Relaxed structures: Al2O3

In Al2O3, one Al atom in 24 (4-fold site) was replaced by Ge or Er. All runs used one cell of 60 atoms, in which the atoms and the lattice relaxed.

Al2O3 (C2/m), relaxed in PBEsol:
{"group": "C2/m", "cell": {"a": 11.813, "b": 2.919, "c": 5.635, "beta": 104.07}, "sites": [["Al", "4i", 0.0908, 0, 0.2963], ["Al", "4i", 0.158, 0.5, 0.8174], ["O", "4i", 0.005, 0.5, 0.2432], ["O", "4i", 0.1617, 0, 0.6097], ["O", "4i", 0.1732, 0, 0.0659]]}

Ge substituting for Al (4-fold site) in Al2O3 (C2/m), 1 in 24, spin-polarized, relaxed in PBEsol:
60
Lattice="4.5333 4.3802 5.4829 -4.5333 4.3802 -5.4829 -7.296 4.3802 5.5648" pbc="T T T"
Ge -3.718 4.38 -3.784
O -3.507 4.38 -1.939
Al -6.575 7.297 -1.591
O -5.644 5.838 -1.281
Al -3.814 5.866 -0.904
O -1.952 2.906 -0.327
O -1.952 5.855 -0.327
O -7.856 7.277 -0.329
O -9.789 8.76 0.231
O -3.965 7.304 0.407
O -3.947 4.38 0.451
Al -2.127 1.452 1.031
Al -2.102 4.38 1.04
Al -8.046 5.842 1.044
Al -2.127 7.308 1.031
Al -8.027 8.76 1.018
O -0.284 1.455 1.356
O -0.248 4.38 1.357
O -6.206 5.844 1.377
O -0.284 7.305 1.356
O -6.196 8.76 1.367
Al 0.697 2.914 1.64
Al 0.697 5.846 1.64
Al -5.268 4.38 1.651
Al -5.263 7.301 1.67
O -2.421 2.911 2.172
O -2.421 5.849 2.172
O -8.374 7.311 2.188
O -2.45 8.76 2.176
O -8.374 10.21 2.188
O -4.818 4.38 3.335
O 1.064 2.91 3.375
O 1.064 5.851 3.375
O -4.861 7.312 3.384
O -4.861 10.209 3.384
Al -2.042 5.843 3.892
Al -7.991 7.298 3.924
Al -2.057 8.76 3.901
Al -7.991 10.223 3.924
O -1.102 4.38 4.184
O -7.033 5.842 4.2
O -1.111 7.303 4.202
O -7.046 8.76 4.213
O -7.033 11.679 4.2
Al 0.738 4.38 4.497
Al -5.167 5.839 4.485
Al -5.199 8.76 4.544
Al -5.167 11.682 4.485
Al 0.719 7.275 4.579
O 2.568 4.38 5.139
O -3.323 5.864 5.154
O -3.351 8.76 5.169
O 0.568 5.836 5.89
O -5.345 7.296 5.898
O -5.345 10.225 5.898
Al -3.513 7.299 6.527
O -1.672 7.297 6.86
Al -0.73 5.84 7.153
O -3.85 8.76 7.683
Al -3.447 8.76 9.411

Ge substituting for Al (4-fold site) in Al2O3 (C2/m), 1 in 24, spin-polarized, relaxed in r2SCAN:
60
Lattice="4.529 4.3654 5.4695 -4.529 4.3654 -5.4695 -7.2924 4.3654 5.5539" pbc="T T T"
Ge -3.711 4.365 -3.768
O -3.555 4.365 -1.931
Al -6.57 7.274 -1.583
O -5.647 5.822 -1.268
Al -3.817 5.847 -0.899
O -1.952 2.897 -0.335
O -1.952 5.834 -0.335
O -7.853 7.253 -0.333
O -9.785 8.731 0.224
O -3.961 7.278 0.413
O -3.942 4.365 0.462
Al -2.122 1.446 1.029
Al -2.101 4.365 1.038
Al -8.04 5.822 1.044
Al -2.122 7.285 1.029
Al -8.025 8.731 1.017
O -0.248 4.365 1.349
O -0.275 1.44 1.351
O -6.201 5.824 1.374
O -0.275 7.291 1.351
O -6.193 8.731 1.362
Al 0.692 2.903 1.632
Al -5.268 4.365 1.645
Al 0.692 5.827 1.632
Al -5.263 7.277 1.664
O -2.402 2.899 2.169
O -2.402 5.831 2.169
O -8.354 7.285 2.188
O -2.433 8.731 2.176
O -8.354 10.176 2.188
O -4.822 4.365 3.32
O 1.048 2.899 3.362
O 1.048 5.831 3.362
O -4.868 7.286 3.374
O -4.868 10.176 3.374
Al -2.041 5.822 3.886
Al -7.98 7.274 3.918
Al -2.051 8.731 3.897
Al -7.98 10.188 3.918
O -1.103 4.365 4.177
O -7.028 5.822 4.194
O -1.118 7.274 4.201
O -7.04 8.731 4.208
O -7.028 11.639 4.194
Al 0.735 4.365 4.484
Al -5.164 5.816 4.474
Al -5.194 8.731 4.535
Al -5.164 11.646 4.474
Al 0.712 7.249 4.571
O 2.564 4.365 5.12
O -3.324 5.843 5.137
O -3.351 8.731 5.153
O 0.568 5.818 5.883
O -5.342 7.272 5.894
O -5.342 10.19 5.894
Al -3.511 7.274 6.514
O -1.672 7.272 6.843
Al -0.734 5.819 7.134
O -3.837 8.731 7.671
Al -3.441 8.731 9.394

Er substituting for Al (4-fold site) in Al2O3 (C2/m), 1 in 24, spin-polarized, relaxed in PBEsol:
60
Lattice="4.5424 4.4096 5.5058 -4.5424 4.4096 -5.5058 -7.2968 4.4096 5.5763" pbc="T T T"
Er -3.746 4.41 -3.831
O -3.364 4.41 -1.857
Al -6.551 7.339 -1.611
O -5.622 5.863 -1.311
Al -3.796 5.892 -0.892
O -1.97 2.921 -0.312
O -1.97 5.898 -0.312
O -7.833 7.303 -0.346
O -9.697 8.819 0.179
O -3.97 7.357 0.407
O -3.975 4.41 0.476
Al -2.137 1.497 1.038
Al -8.059 5.886 1.036
Al -2.137 7.322 1.038
Al -7.986 8.819 0.983
Al -2.143 4.41 1.07
O -0.354 1.646 1.328
O -0.354 7.173 1.328
O -0.289 4.41 1.376
O -6.221 5.895 1.377
O -6.185 8.819 1.373
Al -5.304 4.41 1.646
Al 0.687 2.993 1.651
Al 0.687 5.826 1.651
Al -5.262 7.346 1.674
O -2.488 2.942 2.203
O -2.488 5.877 2.203
O -8.415 7.381 2.183
O -2.398 8.819 2.173
O -8.415 10.257 2.183
O -4.844 4.41 3.32
O 1.082 2.931 3.386
O 1.082 5.888 3.386
O -4.871 7.366 3.393
O -4.871 10.272 3.393
Al -2.009 5.89 3.895
Al -8.013 7.349 3.941
Al -2.05 8.819 3.911
Al -8.013 10.29 3.941
O -1.084 4.41 4.194
O -7.036 5.882 4.199
O -1.08 7.366 4.195
O -7.062 8.819 4.225
O -7.036 11.757 4.199
Al 0.763 4.41 4.52
Al -5.144 5.869 4.469
Al -5.144 11.769 4.469
Al 0.746 7.337 4.614
Al -5.205 8.819 4.554
O 2.586 4.41 5.159
O -3.291 5.926 5.159
O -3.346 8.819 5.176
O 0.572 5.872 5.913
O -5.342 7.351 5.922
O -5.342 10.287 5.922
Al -3.517 7.343 6.541
O -1.678 7.334 6.882
Al -0.719 5.883 7.179
O -3.837 8.819 7.696
Al -3.441 8.819 9.43

Er substituting for Al (4-fold site) in Al2O3 (C2/m), 1 in 24, spin-polarized, relaxed in r2SCAN:
60
Lattice="4.553 4.3994 5.4893 -4.553 4.3994 -5.4893 -7.3002 4.3994 5.5482" pbc="T T T"
Er -3.805 4.399 -3.847
O -3.396 4.399 -1.874
Al -6.557 7.323 -1.607
O -5.631 5.852 -1.312
Al -3.801 5.876 -0.904
O -7.842 7.284 -0.356
O -1.981 2.917 -0.327
O -1.981 5.882 -0.327
O -9.695 8.799 0.186
O -3.974 7.339 0.406
O -3.978 4.399 0.47
Al -2.149 1.502 1.031
Al -8.062 5.872 1.029
Al -2.149 7.297 1.031
Al -7.994 8.799 0.987
Al -2.15 4.399 1.064
O -0.373 1.668 1.313
O -0.373 7.131 1.313
O -0.297 4.399 1.365
O -6.222 5.878 1.363
O -6.19 8.799 1.36
Al 0.679 2.992 1.639
Al -5.306 4.399 1.633
Al 0.679 5.807 1.639
Al -5.272 7.328 1.659
O -2.488 2.94 2.198
O -2.488 5.859 2.198
O -8.396 7.359 2.18
O -2.378 8.799 2.163
O -8.396 10.238 2.18
O -4.856 4.399 3.303
O 1.072 2.927 3.365
O 1.072 5.872 3.365
O -4.884 7.347 3.373
O -4.884 10.25 3.373
Al -2.004 5.875 3.882
Al -8.002 7.33 3.93
Al -2.04 8.799 3.898
Al -8.002 10.268 3.93
O -1.081 4.399 4.178
O -7.032 5.864 4.191
O -1.078 7.346 4.178
O -7.059 8.799 4.213
O -7.032 11.734 4.191
Al 0.768 4.399 4.499
Al -5.137 5.853 4.451
Al -5.2 8.799 4.532
Al -5.137 11.744 4.451
Al 0.752 7.323 4.586
O 2.592 4.399 5.13
O -3.289 5.915 5.133
O -3.344 8.799 5.145
O 0.579 5.859 5.895
O -5.337 7.335 5.91
O -5.337 10.262 5.91
Al -3.509 7.326 6.519
O -1.669 7.32 6.853
Al -0.719 5.87 7.148
O -3.813 8.799 7.67
Al -3.425 8.799 9.395
